Relaxed structures: Ru4IrCo

A uniaxial stress strained Ru4IrCo along [11-20]. Positive strain is tensile. The atoms and the rest of the lattice relaxed, so that the only stress is the imposed one.

Ru4IrCo (P3m1), spin-polarized, relaxed in PBEsol (VASP):
{"group": "P3m1", "cell": {"a": 2.679, "c": 12.562}, "sites": [["Co", "1b", "1/3", "2/3", 0.0859], ["Ir", "1c", "2/3", "1/3", 0.9233], ["Ru", "1b", "1/3", "2/3", 0.4126], ["Ru", "1b", "1/3", "2/3", 0.751], ["Ru", "1c", "2/3", "1/3", 0.2445], ["Ru", "1c", "2/3", "1/3", 0.5827]]}

Ru4IrCo (P3m1), spin-polarized, relaxed in BEEF-vdW (VASP):
{"group": "P3m1", "cell": {"a": 2.717, "c": 12.776}, "sites": [["Co", "1b", "1/3", "2/3", 0.0857], ["Ir", "1c", "2/3", "1/3", 0.9224], ["Ru", "1b", "1/3", "2/3", 0.4131], ["Ru", "1b", "1/3", "2/3", 0.7505], ["Ru", "1c", "2/3", "1/3", 0.2456], ["Ru", "1c", "2/3", "1/3", 0.5827]]}

Ru4IrCo (P3m1), -0.8% uniaxial strain along [11-20], spin-polarized, relaxed in PBEsol (VASP):
{"group": "Cm", "cell": {"a": 4.65, "b": 2.657, "c": 12.582, "beta": 90.01}, "sites": [["Co", "2a", 0.1661, 0.5, 0.9141], ["Ir", "2a", 0.3338, 0, 0.0767], ["Ru", "2a", 0.1662, 0.5, 0.5874], ["Ru", "2a", 0.1663, 0.5, 0.249], ["Ru", "2a", 0.3337, 0, 0.4173], ["Ru", "2a", 0.3339, 0, 0.7555]]}

Ru4IrCo (P3m1), -0.8% uniaxial strain along [11-20], spin-polarized, relaxed in BEEF-vdW (VASP):
{"group": "Cm", "cell": {"a": 4.716, "b": 2.696, "c": 12.796, "beta": 90.01}, "sites": [["Co", "2a", 0.1661, 0.5, 0.9143], ["Ir", "2a", 0.3338, 0, 0.0776], ["Ru", "2a", 0.1662, 0.5, 0.5868], ["Ru", "2a", 0.1664, 0.5, 0.2495], ["Ru", "2a", 0.3337, 0, 0.4173], ["Ru", "2a", 0.3338, 0, 0.7543]]}

Ru4IrCo (P3m1), -1.6% uniaxial strain along [11-20], spin-polarized, relaxed in PBEsol (VASP):
{"group": "Cm", "cell": {"a": 4.661, "b": 2.636, "c": 12.602, "beta": 90.02}, "sites": [["Co", "2a", 0.1656, 0.5, 0.9141], ["Ir", "2a", 0.3343, 0, 0.0767], ["Ru", "2a", 0.1657, 0.5, 0.5874], ["Ru", "2a", 0.1659, 0.5, 0.249], ["Ru", "2a", 0.3341, 0, 0.4173], ["Ru", "2a", 0.3344, 0, 0.7555]]}

Ru4IrCo (P3m1), -1.6% uniaxial strain along [11-20], spin-polarized, relaxed in BEEF-vdW (VASP):
{"group": "Cm", "cell": {"a": 4.727, "b": 2.674, "c": 12.817, "beta": 90.01}, "sites": [["Co", "2a", 0.1656, 0.5, 0.9143], ["Ir", "2a", 0.3342, 0, 0.0777], ["Ru", "2a", 0.1658, 0.5, 0.5868], ["Ru", "2a", 0.1661, 0.5, 0.2495], ["Ru", "2a", 0.334, 0, 0.4173], ["Ru", "2a", 0.3343, 0, 0.7543]]}

Ru4IrCo (P3m1), -2.4% uniaxial strain along [11-20], spin-polarized, relaxed in PBEsol (VASP):
{"group": "Cm", "cell": {"a": 4.672, "b": 2.615, "c": 12.622, "beta": 90.03}, "sites": [["Co", "2a", 0.1652, 0.5, 0.9141], ["Ir", "2a", 0.3348, 0, 0.0768], ["Ru", "2a", 0.1651, 0.5, 0.5873], ["Ru", "2a", 0.1656, 0.5, 0.2491], ["Ru", "2a", 0.3344, 0, 0.4173], ["Ru", "2a", 0.3349, 0, 0.7554]]}

Ru4IrCo (P3m1), -2.4% uniaxial strain along [11-20], spin-polarized, relaxed in BEEF-vdW (VASP):
{"group": "Cm", "cell": {"a": 4.737, "b": 2.652, "c": 12.837, "beta": 90.01}, "sites": [["Co", "2a", 0.165, 0.5, 0.9143], ["Ir", "2a", 0.3347, 0, 0.0777], ["Ru", "2a", 0.1653, 0.5, 0.5868], ["Ru", "2a", 0.1657, 0.5, 0.2496], ["Ru", "2a", 0.3344, 0, 0.4174], ["Ru", "2a", 0.3348, 0, 0.7543]]}

Ru4IrCo (P3m1), -2.4% uniaxial strain along [11-20], other dimensions held, spin-polarized, relaxed in PBEsol (VASP):
{"group": "Cm", "cell": {"a": 4.64, "b": 2.615, "c": 12.562, "beta": 90.0}, "sites": [["Co", "2a", 0.1654, 0.5, 0.914], ["Ir", "2a", 0.3345, 0, 0.0765], ["Ru", "2a", 0.1654, 0.5, 0.5875], ["Ru", "2a", 0.1658, 0.5, 0.2489], ["Ru", "2a", 0.3343, 0, 0.4174], ["Ru", "2a", 0.3346, 0, 0.7557]]}

Ru4IrCo (P3m1), -2.4% uniaxial strain along [11-20], other dimensions held, spin-polarized, relaxed in BEEF-vdW (VASP):
{"group": "Cm", "cell": {"a": 4.706, "b": 2.652, "c": 12.776, "beta": 90.0}, "sites": [["Co", "2a", 0.1654, 0.5, 0.9143], ["Ir", "2a", 0.3345, 0, 0.0774], ["Ru", "2a", 0.1655, 0.5, 0.5869], ["Ru", "2a", 0.1659, 0.5, 0.2494], ["Ru", "2a", 0.3342, 0, 0.4174], ["Ru", "2a", 0.3345, 0, 0.7546]]}
